Crystal record: B4N3P (Imm2)

The starting structure is that of BN (P6_3/mmc), with 1/4 of the N replaced by P in one ordered arrangement.

We optimised the atoms and lattice with plane-wave PBE+D3(BJ) in VASP, keeping the symmetry.

Computing times, on virtual CPUs of a shared server
Method | k-points | One run
PBE+D3(BJ) (VASP) | 13×13×13 | 3.7 min on 2 CPUs
One run is the wall time to compute the 8-atom cell from scratch, at fixed geometry with those k-points, plus any analysis of its bands, orbitals and charges, which differs between methods.

A machine-learned potential finds that this structure, once disturbed, distorts and gains at least 289 meV per atom. The formation energy's elemental references include orthorhombic P. In PBE+D3(BJ), the conduction edge lies off the points of symmetry and was only roughly located, which at times puts the electron mass 10% or more off.

The crystal is orthorhombic (Imm2). Its primitive cell in extended XYZ format, in Å:
8
Lattice="-2.6706 0 0 0 0 -4.7247 1.3353 -6.6803 -2.3623" pbc="T T T"
B 0 -3.344 -4.709
B 0 0 -0.212
B -1.335 -3.337 -2.347
B -1.335 0 -2.165
N -1.335 0 -0.782
N 0 -3.331 -1.562
N -1.335 -3.349 -3.925
P 0 0 -3.197

Property | PBE+D3(BJ)
Band gap (eV) | 0.43
Formation energy (eV/atom) | −0.517
Volume per atom (Å³) | 10.54
Harmonic-mean electron mass (m_e) | 0.342

In PBE+D3(BJ) the gap is indirect; the valence edge is mainly B p and P p; the conduction edge is mainly B p. The tight-binding model GFN1-xTB disagrees on the band gap, giving 0.00 eV.